Crystal record: Ca2PdSi (Amm2)

This crystal was modelled from Ca2IrSi (Amm2) by replacing Ir by Pd.

Method
We optimised the atoms and lattice with plane-wave r2SCAN in our DFT code, keeping the symmetry. For comparison we relaxed it with PBEsol (our DFT code).

Computing times, on virtual CPUs of a shared AMD EPYC server
Method | k-points | One run
r2SCAN (our DFT code) | 9×9×9 | 68 s on 1 CPU
PBEsol (our DFT code) | 9×9×9 | 28 s on 1 CPU
LAK (VASP) | 9×9×9 | not given
OFR2 (VASP) | 9×9×9 | not given
HSE06 (our DFT code) | 7×7×7 | 96 s on 2 CPUs
One run is the wall time to compute the 4-atom cell from scratch, at fixed geometry with those k-points, plus any analysis of its bands, orbitals and charges, which differs between methods.

The plasma energy is the unscreened one, from the bands' slopes on the Fermi surface, which was sampled on a fine grid of its own, and not on the k-mesh. It is not the plasmon's energy, which is shifted by transitions between bands. Among metals that have been measured, Drude fits to optical data mostly come within 10% of such values for simple and noble metals. They are up to about 40% lower for transition metals and their compounds, and lower still for strongly correlated ones. The mean over directions is a root mean square. The resistivity is only the part that phonons cause in a perfect, ordered crystal, by the Boltzmann equation with harmonic phonons and no thermal expansion. In tests, half of 74 compounds measured 1.1 to 2 times r2SCAN's value, or 1.2 to 2.1 times PBEsol's, in part from their defects. A quarter measured more, carbides often several times as much, and a few about a third less than was computed. The mean over directions is the inverse of the mean conductivity, and is near a polycrystal's value.

Structure
The crystal is orthorhombic (Amm2). Its primitive cell in POSCAR format:
Ca2PdSi
1.0
4.3625 0 0
0 2.285 4.9797
0 -2.285 4.9797
Si Ca Pd
1 2 1
Direct
0.5 0.4022 0.4022
0 0.0005 0.0005
0.5 0.7098 0.7098
0 0.3056 0.3056

Stability
At 0 K, r2SCAN finds no imaginary vibration in a supercell of 108 atoms.

Properties
Method | Formation energy (eV/atom) | Volume per atom (Å³) | Resistivity from phonons at 300 K (mean over directions), in μΩ cm | Drude plasma energy (mean over directions), in eV
r2SCAN | −0.661 | 24.82 | 46.4 | 3.77
PBEsol | −0.623 | 24.08 | 34.7 | 3.90

It has no band gap in r2SCAN. It has none in HSE06 either.